Crystal record: NaRhSSe (R3m)

NaRhSSe was built from NaIrSSe (R3m) by replacing Ir by Rh.

Method
The geometry is from r2SCAN (VASP, 450 eV cutoff) under symmetry constraints. Single-point runs followed with the hybrid HSE06 (VASP).

Computing times, on virtual CPUs of a shared Intel Xeon server
Method | k-points | One run
r2SCAN (VASP) | 9×9×9 | not given
MS2 (GPAW) | 9×9×9 | 8.2 min on 2 CPUs
LMBJ (VASP) | 9×9×9 | not given
DD-r2SCANH (VASP) | 5×5×5 | not given
HSE06 (VASP) | 5×5×5 | not given
One run is the wall time to compute the 4-atom cell from scratch, at fixed geometry with those k-points, plus any analysis of its bands, orbitals and charges, which differs between methods. One run of DD-r2SCANH (VASP) leaves out the run for its permittivity.

The formation energy's elemental references include the S8 molecule. A mobility here is the drift mobility that phonons alone allow, with no impurities, defects or alloy disorder; a Hall mobility can be 0.6 to 2 times that. It is from the Boltzmann equation at the r2SCAN geometry, with bands fitted to a separate HSE06 run and spin–orbit coupling added. The phonons and couplings are PBEsol's, as the program for them takes no meta-GGA. The phonons are adjusted to match the speeds of sound and zone-centre vibrations of r2SCAN (VASP), and PBEsol's permittivity is lowered by a rule tuned to measured ones. In tests with r2SCAN the mobility was 0.7 to 1.2 times the highest measured one for the purest crystals (Si, Ge, GaAs and InP). Across 33 crystals this ratio was typically 1.3, as it was with PBEsol, and between 0.8 and 5 in four cases out of five. A change of under about 10% can be numerical.

Structure
The crystal is trigonal (R3m). Its primitive cell in POSCAR format:
NaRhSSe
1.0
1.8425 3.1913 0
-1.8425 3.1913 0
0 -2.1275 6.5261
Na S Se Rh
1 1 1 1
Direct
0.9996 0.9996 0.9987
0.4279 0.4279 0.2836
0.2207 0.2207 0.6622
0.8214 0.8214 0.4643

Stability
At 0 K, r2SCAN finds no imaginary vibration at the zone centre.

Properties
Property | Method and value
Band gap (eV) | r2SCAN gives 0.93, HSE06 gives 1.76
Formation energy (eV/atom) | r2SCAN gives −0.873
Volume per atom (Å³) | r2SCAN gives 19.19
Electron mobility at 300 K (mean over directions), in cm²/(V s) | r2SCAN gives 212

In r2SCAN the gap is indirect; the valence edge is mainly Rh d; the conduction edge is mainly Rh d.